Crystal record: Lu2NiVO6 (P21/c)

The starting structure is that of LuNiO3 (P21/c), with the Ni on one of its sites replaced by V. With the Lu_3 pseudopotential, Lu's bonds to O and F come out up to about 1% shorter than in all-electron runs with the same functional, and volumes up to 4% smaller.

VASP relaxed the atoms and the lattice in PBE+U, with PBE PAW potentials (O, V_pv, Ni_pv, Lu_3), a 520 eV cutoff, Gaussian smearing of 0.05 eV, U = 3.25 eV on V d, U = 6.2 eV on Ni d and 5×4×3 k-points along the computed cell's own vectors. r2SCAN was run once at that geometry, with no U, from the same starting spins. The spins are collinear and spin–orbit coupling is left out, so no moment has an orbital part. An atom's moment is the part within a sphere round it, so the atoms' moments needn't add up to the cell's. In a test, such moments on V to Ni lay typically 0.2 to 0.4 μB from measured ordered moments. In a test, a search of spin orders like the one below ended with antiparallel spins for three in four known antiferromagnets, and with parallel ones for seven in eight ferromagnets.

Computing times, on virtual CPUs of a shared Intel Xeon server
Method | k-points | Work | Runs | Total CPU time
PBE+U (VASP) | 5×4×3 | 1 cell of 20 atoms, relaxed | 19 | 32 h
r2SCAN (VASP) | 5×4×3 | 1 cell of 20 atoms, fixed geometry | 1 | 5.9 h
A total includes any relaxation, mostly from another method's geometry, and further runs for band edges, spin states, other properties or references, whose cells and meshes can differ.

The PBE+U formation energy is against the pure elements, each relaxed by the same method but with no U on V or Ni. It includes the fitted corrections of Wang et al. (2021) that the Materials Project uses: −0.687 eV for each O, −1.700 eV for each V and −2.541 eV for each Ni. In a test on known compounds, such values lay typically 0.05 eV per atom from measured enthalpies, and over 0.18 in one case of ten. It doesn't show whether the crystal is stable against other compounds.

The crystal is monoclinic, P21/c (No. 14), with a = 5.215 Å, b = 5.585 Å, c = 9.021 Å, β = 123.7°. These and the sites are of the conventional cell, and the computed one has 20 atoms.

Element | Site | Position | Spin moment in PBE+U (μB) | Spin moment in r2SCAN (μB)
O | 4e | 0.1102, 0.4518, 0.2385 | 0.00 | 0.02
O | 4e | 0.3660, 0.3138, 0.0592 | 0.03 | 0.05
O | 4e | 0.2542, 0.7986, 0.0723 | 0.03 | 0.06
V | 2c | 0, 0, 1/2 | 1.04 | 1.04
Ni | 2b | 1/2, 0, 0 | 1.77 | 1.63
Lu | 4e | 0.2831, 0.0753, 0.2550 | 0.00 | 0.00

Net spin moment of the 20-atom cell: PBE+U gives 6.00 μB, r2SCAN gives 6.00 μB
Formation energy: PBE+U gives −3.067 eV/atom
Volume: PBE+U gives 10.93 Å³ per atom

In PBE+U the state given has parallel spins, and a gap at the computed k-points. Its spins started with sizes of 3 μB on V and 3 μB on Ni. The crystal was first relaxed from a start with parallel spins, and two other patterns of signs were then tried at that geometry. The first state is the one given. The nearest other had antiparallel spins that don't cancel, with a net moment of 2.00 μB for this cell, and lay 2 meV per atom of Ni or V above it. So small a difference leaves the true order open. The relaxation kept the symmetry of the atoms and their starting spins. Any distortions of under 0.02 Å were then averaged out.